Relaxed structures: Y2InN3

In Y2InN3, every In atom was replaced by Al or Ga. Each began in the structure of Y2InN3, and the atoms and the lattice relaxed within its symmetry.

Y2AlN3 (I4/mmm), unstable to distortion according to a learned potential, relaxed in PBEsol (VASP):
{"group": "I4/mmm", "cell": {"a": 3.351, "c": 13.65}, "sites": [["Al", "2a", 0, 0, 0], ["N", "2b", 0, 0, 0.5], ["N", "4e", 0, 0, 0.152], ["Y", "4e", 0, 0, 0.3409]]}

Y2GaN3 (I4/mmm), held on the lattice of Y2InN3, relaxed in PBEsol (VASP):
{"group": "I4/mmm", "cell": {"a": 3.404, "c": 14.29}, "sites": [["Ga", "2a", 0, 0, 0], ["N", "2b", 0, 0, 0.5], ["N", "4e", 0, 0, 0.157], ["Y", "4e", 0, 0, 0.3432]]}
